Crystal record: BeCd5S4Te2 (P3m1)

BeCd5S4Te2 was modelled from MgCd5S4Te2 (P3m1; itself made from CdS by substitution) by replacing Mg by Be.

r2SCAN: meta-GGA DFT (VASP), gave the structure
HSE06: hybrid DFT (VASP), relaxed for itself
PBEsol: plane-wave DFT (VASP), relaxed for itself

Computing times, on virtual CPUs of a shared Intel Xeon server
Method | k-points | One run
r2SCAN (VASP) | 7×7×1 | not given
r2SCAN (GPAW) | 7×7×1 | 4.8 min on 2 CPUs
PBEsol (VASP) | 7×7×1 | not given
SCAN (GPAW) | 7×7×1 | 3.6 min on 2 CPUs
PBEsol0 (VASP) | 4×4×1 | not given
HSE06 (VASP) | 4×4×1 | not given
One run is the wall time to compute the 12-atom cell from scratch, at fixed geometry with those k-points, plus any analysis of its bands, orbitals and charges, which differs between methods. Semilocal runs correct the energies, forces and stresses of HSE06 (VASP) for a coarse k-mesh, and a single run's time leaves them out.

Spin-orbit coupling is left out of the properties listed below, though the crystal holds Te. The formation energy's elemental references include the S8 molecule. The HSE06 k-mesh is coarse, which can put its gap about 0.1 eV off.

Property | Method and value
Band gap (eV) | r2SCAN gives 0.23, HSE06 gives 0.66, PBEsol gives 0.00
Formation energy (eV/atom) | r2SCAN gives −0.687, HSE06 gives −0.658, PBEsol gives −0.520
Volume per atom (Å³) | r2SCAN gives 26.49, HSE06 gives 26.50, PBEsol gives 25.79
Bulk modulus (GPa) | r2SCAN gives 55, PBEsol gives 56
Harmonic-mean electron mass (m_e) | HSE06 gives 0.163
Harmonic-mean hole mass (m_e) | HSE06 gives 0.34

The r2SCAN gap is so narrow that the bands may be crossed or inverted. The hybrid PBEsol0 in the program VASP disagrees on the band gap, giving 1.24 eV.

At 0 K, PBEsol finds no imaginary vibration at the zone centre.

The crystal is trigonal (P3m1). Its primitive cell in POSCAR format:
BeCd5S4Te2
1.0
4.2046 0 0
-2.1023 3.6413 0
0 0 20.7657
Be S Cd Te
1 4 5 2
Direct
0 0 0.1907
0 0 0.2914
0 0 0.6161
0.6667 0.3333 0.4539
0.6667 0.3333 0.7784
0.6667 0.3333 0.017
0 0 0.4939
0.6667 0.3333 0.3316
0 0 0.8188
0.6667 0.3333 0.6561
0.6667 0.3333 0.1518
0 0 0.9543

Be has 1 S at 2.09 and 3 Te at 2.56 Å.